Relaxed structures: SnGe3S2Se2

Superlattices of SnGe3S2Se2 and SnGe3S2Te2 were built with (001) interfaces. Each has n planes of Se and then n of Te, and n was varied. Indices refer to the conventional cell of the ordered crystal (Pm). Each stands free: its atoms and lattice relaxed, so the two kinds of layer share one in-plane lattice. The two pure crystals are given unstrained, in the same structure.

SnGe3S2TeSe (Pm), 1 + 1 superlattice, relaxed in rev-vdW-DF2 (Quantum ESPRESSO):
{"group": "Pm", "cell": {"a": 4.406, "b": 3.962, "c": 11.284, "beta": 90.06}, "sites": [["Ge", "1a", 0.6004, 0, 0.3678], ["Ge", "1a", 0.9382, 0, 0.8605], ["Ge", "1b", 0.1421, 0.5, 0.1301], ["S", "1a", 0.4952, 0, 0.1585], ["S", "1a", 0.9684, 0, 0.6474], ["Se", "1b", 0.9864, 0.5, 0.3549], ["Sn", "1b", 0.3705, 0.5, 0.6083], ["Te", "1b", 0.4989, 0.5, 0.8724]]}

SnGe3S2TeSe (Pm), 2 + 2 superlattice, relaxed in rev-vdW-DF2 (Quantum ESPRESSO):
{"group": "Pm", "cell": {"a": 4.414, "b": 3.956, "c": 22.533, "beta": 90.47}, "sites": [["Ge", "1a", 0.5558, 0, 0.3271], ["Ge", "1a", 0.6014, 0, 0.8127], ["Ge", "1a", 0.8896, 0, 0.5642], ["Ge", "1a", 0.9474, 0, 0.0658], ["Ge", "1b", 0.1486, 0.5, 0.9315], ["Ge", "1b", 0.1575, 0.5, 0.4484], ["S", "1a", 0.5008, 0, 0.9174], ["S", "1a", 0.5039, 0, 0.433], ["S", "1a", 0.9699, 0, 0.6708], ["S", "1a", 0.9816, 0, 0.1723], ["Se", "1b", 0.5018, 0.5, 0.5689], ["Se", "1b", 0.9874, 0.5, 0.8188], ["Sn", "1b", 0.3716, 0.5, 0.6913], ["Sn", "1b", 0.3841, 0.5, 0.1924], ["Te", "1b", 0.5077, 0.5, 0.0605], ["Te", "1b", 0.9908, 0.5, 0.3247]]}
